Relaxed structures: Zr2Fe2In

In Zr2Fe2In, one Zr atom in 12 was replaced by Mo, Hf or W. All runs used one cell of 30 atoms, in which the atoms and the lattice relaxed.

Zr2Fe2In (P4/mbm), spin-polarized, relaxed in HISS (doubtful):
{"group": "P4/mbm", "cell": {"a": 7.29, "c": 3.611}, "sites": [["Fe", "4h", 0.1204, 0.3796, 0.5], ["In", "2b", 0, 0, 0.5], ["Zr", "4g", 0.1643, 0.6643, 0]]}

Mo substituting for Zr in Zr2Fe2In (P4/mbm), 1 in 12, spin-polarized, relaxed in PBEsol:
{"group": "Amm2", "cell": {"a": 10.019, "b": 10.034, "c": 9.982}, "sites": [["Fe", "2b", 0.5, 0, 0.1117], ["Fe", "2b", 0.5, 0, 0.8882], ["Fe", "4c", 0.1569, 0, 0.8798], ["Fe", "4c", 0.1734, 0, 0.108], ["Fe", "4e", 0.5, 0.1116, 0.5007], ["Fe", "8f", 0.1526, 0.1106, 0.5046], ["In", "4e", 0.5, 0.2498, 0.7503], ["In", "8f", 0.1636, 0.249, 0.7505], ["Mo", "2a", 0, 0, 0.6784], ["Zr", "2a", 0, 0, 0.3135], ["Zr", "4c", 0.3292, 0, 0.6803], ["Zr", "4c", 0.3311, 0, 0.3235], ["Zr", "4d", 0, 0.1752, 0.0008], ["Zr", "8f", 0.3314, 0.1811, 0.0003]]}

Hf substituting for Zr in Zr2Fe2In (P4/mbm), 1 in 12, spin-polarized, relaxed in PBEsol:
{"group": "Amm2", "cell": {"a": 10.125, "b": 10.027, "c": 10.019}, "sites": [["Fe", "2b", 0.5, 0, 0.1109], ["Fe", "2b", 0.5, 0, 0.889], ["Fe", "4c", 0.1651, 0, 0.8886], ["Fe", "4c", 0.1672, 0, 0.1107], ["Fe", "4e", 0.5, 0.1109, 0.5003], ["Fe", "8f", 0.1657, 0.1109, 0.5004], ["Hf", "2a", 0, 0, 0.6787], ["In", "4e", 0.5, 0.2499, 0.7501], ["In", "8f", 0.1665, 0.25, 0.75], ["Zr", "2a", 0, 0, 0.3194], ["Zr", "4c", 0.3324, 0, 0.6804], ["Zr", "4c", 0.3332, 0, 0.3201], ["Zr", "4d", 0, 0.1803, 0.9997], ["Zr", "8f", 0.3332, 0.1801, 0.0001]]}

Hf substituting for Zr in Zr2Fe2In (P4/mbm), 1 in 12, spin-polarized, relaxed in HSE06 (doubtful):
{"group": "Amm2", "cell": {"a": 10.68, "b": 10.286, "c": 10.262}, "sites": [["Fe", "2b", 0.5, 0, 0.1115], ["Fe", "2b", 0.5, 0, 0.8795], ["Fe", "4c", 0.1641, 0, 0.8871], ["Fe", "4c", 0.1681, 0, 0.1187], ["Fe", "4e", 0.5, 0.1181, 0.5057], ["Fe", "8f", 0.1665, 0.1189, 0.498], ["Hf", "2a", 0, 0, 0.666], ["In", "4e", 0.5, 0.2494, 0.2513], ["In", "8f", 0.1665, 0.2496, 0.7492], ["Zr", "2a", 0, 0, 0.3336], ["Zr", "4c", 0.3287, 0, 0.6676], ["Zr", "4c", 0.3381, 0, 0.333], ["Zr", "4d", 0, 0.1674, 0.9963], ["Zr", "8f", 0.3344, 0.1676, 0.0003]]}

Hf substituting for Zr in Zr2Fe2In (P4/mbm), 1 in 12, spin-polarized, relaxed in HISS (doubtful):
{"group": "Amm2", "cell": {"a": 10.611, "b": 10.365, "c": 10.288}, "sites": [["Fe", "2b", 0.5, 0, 0.1189], ["Fe", "2b", 0.5, 0, 0.8874], ["Fe", "4c", 0.156, 0, 0.8785], ["Fe", "4c", 0.1769, 0, 0.1169], ["Fe", "4e", 0.5, 0.1143, 0.5011], ["Fe", "8f", 0.1668, 0.1186, 0.5008], ["Hf", "2a", 0, 0, 0.6653], ["In", "4e", 0.5, 0.2496, 0.7501], ["In", "8f", 0.1666, 0.2495, 0.2499], ["Zr", "2a", 0, 0, 0.3306], ["Zr", "4c", 0.3337, 0, 0.3327], ["Zr", "4c", 0.3349, 0, 0.6713], ["Zr", "4d", 0, 0.1672, 0.9989], ["Zr", "8f", 0.3361, 0.1683, 0.999]]}

W substituting for Zr in Zr2Fe2In (P4/mbm), 1 in 12, spin-polarized, relaxed in PBEsol:
{"group": "Amm2", "cell": {"a": 10.014, "b": 10.048, "c": 9.975}, "sites": [["Fe", "2b", 0.5, 0, 0.1117], ["Fe", "2b", 0.5, 0, 0.8882], ["Fe", "4c", 0.1556, 0, 0.8791], ["Fe", "4c", 0.1739, 0, 0.1079], ["Fe", "4e", 0.5, 0.1115, 0.501], ["Fe", "8f", 0.1524, 0.1108, 0.5049], ["In", "4e", 0.5, 0.2497, 0.7505], ["In", "8f", 0.164, 0.2494, 0.7507], ["W", "2a", 0, 0, 0.6756], ["Zr", "2a", 0, 0, 0.3135], ["Zr", "4c", 0.3285, 0, 0.6805], ["Zr", "4c", 0.3314, 0, 0.3236], ["Zr", "4d", 0, 0.1749, 0.0007], ["Zr", "8f", 0.3315, 0.1808, 0.0005]]}

W substituting for Zr in Zr2Fe2In (P4/mbm), 1 in 12, spin-polarized, relaxed in HSE06 (doubtful):
{"group": "Amm2", "cell": {"a": 10.495, "b": 10.287, "c": 10.23}, "sites": [["Fe", "2b", 0.5, 0, 0.1195], ["Fe", "2b", 0.5, 0, 0.886], ["Fe", "4c", 0.1531, 0, 0.8753], ["Fe", "4c", 0.1713, 0, 0.1092], ["Fe", "4e", 0.5, 0.1186, 0.4985], ["Fe", "8f", 0.1571, 0.1121, 0.5067], ["In", "4e", 0.5, 0.2499, 0.2492], ["In", "8f", 0.1629, 0.2495, 0.2509], ["W", "2a", 0, 0, 0.6677], ["Zr", "2a", 0, 0, 0.3266], ["Zr", "4c", 0.3289, 0, 0.3331], ["Zr", "4c", 0.333, 0, 0.6706], ["Zr", "4d", 0, 0.1703, 0.0012], ["Zr", "8f", 0.3306, 0.1696, 0.9989]]}

W substituting for Zr in Zr2Fe2In (P4/mbm), 1 in 12, spin-polarized, relaxed in HISS (doubtful):
{"group": "Amm2", "cell": {"a": 10.488, "b": 10.348, "c": 10.252}, "sites": [["Fe", "2b", 0.5, 0, 0.1192], ["Fe", "2b", 0.5, 0, 0.8859], ["Fe", "4c", 0.1434, 0, 0.8703], ["Fe", "4c", 0.174, 0, 0.1153], ["Fe", "4e", 0.5, 0.1187, 0.5024], ["Fe", "8f", 0.1592, 0.1134, 0.5054], ["In", "4e", 0.5, 0.2497, 0.25], ["In", "8f", 0.164, 0.2494, 0.2508], ["W", "2a", 0, 0, 0.6601], ["Zr", "2a", 0, 0, 0.327], ["Zr", "4c", 0.3308, 0, 0.6728], ["Zr", "4c", 0.3322, 0, 0.3335], ["Zr", "4d", 0, 0.1702, 0.0004], ["Zr", "8f", 0.33, 0.1678, 0.9983]]}
